Relaxed structures: InGaAl2N4

In InGaAl2N4 at 10 GPa, every Al atom was replaced by B, Sc or Y. Each began in the structure of InGaAl2N4, and the atoms and the lattice relaxed at 10 GPa within its symmetry.

InGaB2N4 (I-4), at 10 GPa, relaxed in PBEsol (Quantum ESPRESSO):
{"group": "I-4", "cell": {"a": 4.266, "c": 7.534}, "sites": [["B", "2a", 0, 0, 0], ["B", "2c", 0, 0.5, 0.25], ["Ga", "2b", 0, 0, 0.5], ["In", "2d", 0, 0.5, 0.75], ["N", "8g", 0.1636, 0.263, 0.1189]]}

InGaSc2N4 (I-4), at 10 GPa, relaxed in PBEsol (Quantum ESPRESSO):
{"group": "I-4", "cell": {"a": 4.69, "c": 9.417}, "sites": [["Ga", "2b", 0, 0, 0.5], ["In", "2d", 0, 0.5, 0.75], ["N", "8g", 0.2325, 0.754, 0.3826], ["Sc", "2a", 0, 0, 0], ["Sc", "2c", 0, 0.5, 0.25]]}

InGaY2N4 (I-4), at 10 GPa, relaxed in PBEsol (Quantum ESPRESSO):
{"group": "I-4", "cell": {"a": 4.948, "c": 9.428}, "sites": [["Ga", "2b", 0, 0, 0.5], ["In", "2d", 0, 0.5, 0.75], ["N", "8g", 0.2211, 0.2336, 0.6174], ["Y", "2a", 0, 0, 0], ["Y", "2c", 0, 0.5, 0.25]]}
